Relaxed structures: Al2SeS

In Al2SeS, one Al atom in 16 (next to 1 Al and 3 S) was replaced by C, Fe or Hg. All runs used one cell of 32 atoms, in which the atoms and the lattice relaxed.

C substituting for Al (next to 1 Al and 3 S) in Al2SeS (P-6m2), 1 in 16, spin-polarized, relaxed in PBE+D3(BJ) (VASP):
{"group": "P3m1", "cell": {"a": 7.228, "c": 15.727}, "sites": [["Al", "1a", 0, 0, 0.5558], ["Al", "1c", "2/3", "1/3", 0.0825], ["Al", "1c", "2/3", "1/3", 0.9201], ["Al", "3d", 0.0113, 0.5057, 0.4185], ["Al", "3d", 0.0134, 0.5067, 0.5782], ["Al", "3d", 0.1667, 0.3334, 0.92], ["Al", "3d", 0.1667, 0.3335, 0.0833], ["C", "1a", 0, 0, 0.4229], ["S", "1b", "1/3", "2/3", 0.3447], ["S", "1b", "1/3", "2/3", 0.6533], ["S", "3d", 0.2862, 0.1431, 0.3709], ["S", "3d", 0.3199, 0.16, 0.6318], ["Se", "1a", 0, 0, 0.1609], ["Se", "1a", 0, 0, 0.842], ["Se", "3d", 0.5004, 0.0007, 0.842], ["Se", "3d", 0.5008, 0.0016, 0.1613]]}

Fe substituting for Al (next to 1 Al and 3 S) in Al2SeS (P-6m2), 1 in 16, spin-polarized, relaxed in PBE+D3(BJ) (VASP):
{"group": "P3m1", "cell": {"a": 7.309, "c": 15.731}, "sites": [["Al", "1a", 0, 0, 0.57], ["Al", "1c", "2/3", "1/3", 0.0825], ["Al", "1c", "2/3", "1/3", 0.9198], ["Al", "3d", 0.0058, 0.5029, 0.4195], ["Al", "3d", 0.0074, 0.5037, 0.5807], ["Al", "3d", 0.1669, 0.3338, 0.9194], ["Al", "3d", 0.1671, 0.3342, 0.0825], ["Fe", "1a", 0, 0, 0.4085], ["S", "1b", "1/3", "2/3", 0.3515], ["S", "1b", "1/3", "2/3", 0.6507], ["S", "3d", 0.3267, 0.1633, 0.6395], ["S", "3d", 0.3345, 0.1672, 0.3616], ["Se", "1a", 0, 0, 0.1585], ["Se", "1a", 0, 0, 0.843], ["Se", "3d", 0.5003, 0.0005, 0.1594], ["Se", "3d", 0.5004, 0.0007, 0.8426]]}

Hg substituting for Al (next to 1 Al and 3 S) in Al2SeS (P-6m2), 1 in 16, relaxed in PBE+D3(BJ) (VASP):
{"group": "P3m1", "cell": {"a": 7.34, "c": 15.694}, "sites": [["Al", "1a", 0, 0, 0.5988], ["Al", "1c", "2/3", "1/3", 0.0829], ["Al", "1c", "2/3", "1/3", 0.9192], ["Al", "3d", 0.1662, 0.3325, 0.0827], ["Al", "3d", 0.1669, 0.3337, 0.9193], ["Al", "3d", 0.5029, 0.0059, 0.5761], ["Al", "3d", 0.5077, 0.0155, 0.4105], ["Hg", "1a", 0, 0, 0.4419], ["S", "1b", "1/3", "2/3", 0.3605], ["S", "1b", "1/3", "2/3", 0.6366], ["S", "3d", 0.3417, 0.1708, 0.3471], ["S", "3d", 0.342, 0.171, 0.6491], ["Se", "1a", 0, 0, 0.159], ["Se", "1a", 0, 0, 0.8431], ["Se", "3d", 0.0003, 0.5002, 0.8429], ["Se", "3d", 0.0004, 0.5002, 0.1583]]}
